Relaxed structures: AgAlS2

In AgAlS2, every Al atom was replaced by Sc or In. Each began in the structure of AgAlS2, and the atoms and the lattice relaxed within its symmetry.

AgAlS2 (P3m1), relaxed in r2SCAN-L (VASP):
{"group": "P3m1", "cell": {"a": 3.507, "c": 6.888}, "sites": [["Ag", "1a", 0, 0, 0.9967], ["Al", "1b", "1/3", "2/3", 0.4636], ["S", "1a", 0, 0, 0.6429], ["S", "1c", "2/3", "1/3", 0.2618]]}

AgScS2 (P3m1), relaxed in r2SCAN-L (VASP):
{"group": "P3m1", "cell": {"a": 3.765, "c": 6.811}, "sites": [["Ag", "1a", 0, 0, 0.0116], ["S", "1a", 0, 0, 0.6534], ["S", "1c", "2/3", "1/3", 0.2421], ["Sc", "1b", "1/3", "2/3", 0.458]]}

AgInS2 (P3m1), relaxed in r2SCAN (VASP):
{"group": "P3m1", "cell": {"a": 3.808, "c": 6.896}, "sites": [["Ag", "1a", 0, 0, 0.0107], ["In", "1b", "1/3", "2/3", 0.4625], ["S", "1a", 0, 0, 0.6585], ["S", "1c", "2/3", "1/3", 0.2333]]}

AgInS2 (P3m1), relaxed in PBEsol (VASP):
{"group": "P3m1", "cell": {"a": 3.782, "c": 6.788}, "sites": [["Ag", "1a", 0, 0, 0.0141], ["In", "1b", "1/3", "2/3", 0.4626], ["S", "1a", 0, 0, 0.6612], ["S", "1c", "2/3", "1/3", 0.2272]]}

AgInS2 (P3m1), relaxed in LDA (Quantum ESPRESSO):
{"group": "P3m1", "cell": {"a": 3.742, "c": 6.711}, "sites": [["Ag", "1a", 0, 0, 0.0147], ["In", "1b", "1/3", "2/3", 0.4628], ["S", "1a", 0, 0, 0.6623], ["S", "1c", "2/3", "1/3", 0.2253]]}

AgInS2 (P3m1), relaxed in r2SCAN-L (VASP):
{"group": "P3m1", "cell": {"a": 3.812, "c": 6.942}, "sites": [["Ag", "1a", 0, 0, 0.01], ["In", "1b", "1/3", "2/3", 0.4624], ["S", "1a", 0, 0, 0.6574], ["S", "1c", "2/3", "1/3", 0.2352]]}

AgScS2 (P3m1), held on the lattice of AgAlS2, relaxed in r2SCAN (VASP):
{"group": "P3m1", "cell": {"a": 3.513, "c": 6.849}, "sites": [["Ag", "1a", 0, 0, 0.0048], ["S", "1a", 0, 0, 0.6644], ["S", "1c", "2/3", "1/3", 0.2374], ["Sc", "1b", "1/3", "2/3", 0.4585]]}

AgScS2 (P3m1), held on the lattice of AgAlS2, relaxed in PBEsol (VASP):
{"group": "P3m1", "cell": {"a": 3.495, "c": 6.753}, "sites": [["Ag", "1a", 0, 0, 0.008], ["S", "1a", 0, 0, 0.6654], ["S", "1c", "2/3", "1/3", 0.2345], ["Sc", "1b", "1/3", "2/3", 0.4571]]}

AgScS2 (P3m1), held on the lattice of AgAlS2, relaxed in LDA (Quantum ESPRESSO):
{"group": "P3m1", "cell": {"a": 3.468, "c": 6.678}, "sites": [["Ag", "1a", 0, 0, 0.0092], ["S", "1a", 0, 0, 0.6655], ["S", "1c", "2/3", "1/3", 0.2338], ["Sc", "1b", "1/3", "2/3", 0.4565]]}

AgScS2 (P3m1), held on the lattice of AgAlS2, relaxed in r2SCAN-L (VASP):
{"group": "P3m1", "cell": {"a": 3.507, "c": 6.888}, "sites": [["Ag", "1a", 0, 0, 0.0036], ["S", "1a", 0, 0, 0.6627], ["S", "1c", "2/3", "1/3", 0.24], ["Sc", "1b", "1/3", "2/3", 0.4587]]}
